Relaxed structures: Cs2CaF4

In Cs2CaF4, one Cs atom in 10 was replaced by Rb or Ba. All runs used one cell of 35 atoms, in which the atoms and the lattice relaxed.

Cs2CaF4 (I4/mmm), relaxed in r2SCAN:
{"group": "I4/mmm", "cell": {"a": 4.489, "c": 14.872}, "sites": [["Ca", "2a", 0, 0, 0], ["Cs", "4e", 0, 0, 0.3507], ["F", "4c", 0, 0.5, 0], ["F", "4e", 0, 0, 0.1514]]}

Rb substituting for Cs in Cs2CaF4 (I4/mmm), 1 in 10, relaxed in r2SCAN:
{"group": "I4", "cell": {"a": 10.021, "c": 14.801}, "sites": [["Ca", "2a", 0, 0, 0.8022], ["Ca", "8c", 0.0995, 0.2993, 0.2994], ["Cs", "2a", 0, 0, 0.4496], ["Cs", "8c", 0.0998, 0.2994, 0.9497], ["Cs", "8c", 0.1012, 0.2999, 0.6505], ["F", "2a", 0, 0, 0.65], ["F", "2a", 0, 0, 0.9558], ["F", "4b", 0, 0.5, 0.2977], ["F", "8c", 0.0984, 0.2931, 0.1476], ["F", "8c", 0.0988, 0.3, 0.4514], ["F", "8c", 0.099, 0.8024, 0.2988], ["F", "8c", 0.1004, 0.8, 0.8003], ["Rb", "2a", 0, 0, 0.1563]]}

Rb substituting for Cs in Cs2CaF4 (I4/mmm), 1 in 10, relaxed in PBEsol:
{"group": "I4", "cell": {"a": 9.981, "c": 14.637}, "sites": [["Ca", "2a", 0, 0, 0.8021], ["Ca", "8c", 0.0995, 0.2994, 0.2994], ["Cs", "2a", 0, 0, 0.449], ["Cs", "8c", 0.0997, 0.2995, 0.9493], ["Cs", "8c", 0.1014, 0.2997, 0.651], ["F", "2a", 0, 0, 0.6488], ["F", "2a", 0, 0, 0.9567], ["F", "4b", 0, 0.5, 0.2979], ["F", "8c", 0.0987, 0.3, 0.4525], ["F", "8c", 0.0989, 0.2942, 0.1465], ["F", "8c", 0.099, 0.8023, 0.2987], ["F", "8c", 0.1005, 0.8001, 0.8005], ["Rb", "2a", 0, 0, 0.1556]]}

Ba substituting for Cs in Cs2CaF4 (I4/mmm), 1 in 10, relaxed in r2SCAN:
{"group": "I4", "cell": {"a": 10.114, "c": 14.803}, "sites": [["Ba", "2a", 0, 0, 0.5639], ["Ca", "2a", 0, 0, 0.2057], ["Ca", "8c", 0.099, 0.2999, 0.6993], ["Cs", "2a", 0, 0, 0.8538], ["Cs", "8c", 0.0995, 0.3012, 0.3496], ["Cs", "8c", 0.1093, 0.2943, 0.0484], ["F", "2a", 0, 0, 0.0547], ["F", "2a", 0, 0, 0.3648], ["F", "4b", 0, 0.5, 0.191], ["F", "8c", 0.0839, 0.2502, 0.5486], ["F", "8c", 0.0949, 0.8115, 0.6987], ["F", "8c", 0.099, 0.3011, 0.8493], ["F", "8c", 0.1003, 0.7991, 0.2]]}

Ba substituting for Cs in Cs2CaF4 (I4/mmm), 1 in 10, relaxed in PBEsol:
{"group": "I4", "cell": {"a": 10.065, "c": 14.633}, "sites": [["Ba", "2a", 0, 0, 0.1632], ["Ca", "2a", 0, 0, 0.8054], ["Ca", "8c", 0.0988, 0.2998, 0.2994], ["Cs", "2a", 0, 0, 0.4536], ["Cs", "8c", 0.0989, 0.3011, 0.9498], ["Cs", "8c", 0.11, 0.2943, 0.6485], ["F", "2a", 0, 0, 0.6534], ["F", "2a", 0, 0, 0.9662], ["F", "4b", 0, 0.5, 0.2891], ["F", "8c", 0.0842, 0.2487, 0.1475], ["F", "8c", 0.0949, 0.8115, 0.2993], ["F", "8c", 0.0979, 0.3031, 0.4506], ["F", "8c", 0.1009, 0.7993, 0.7999]]}
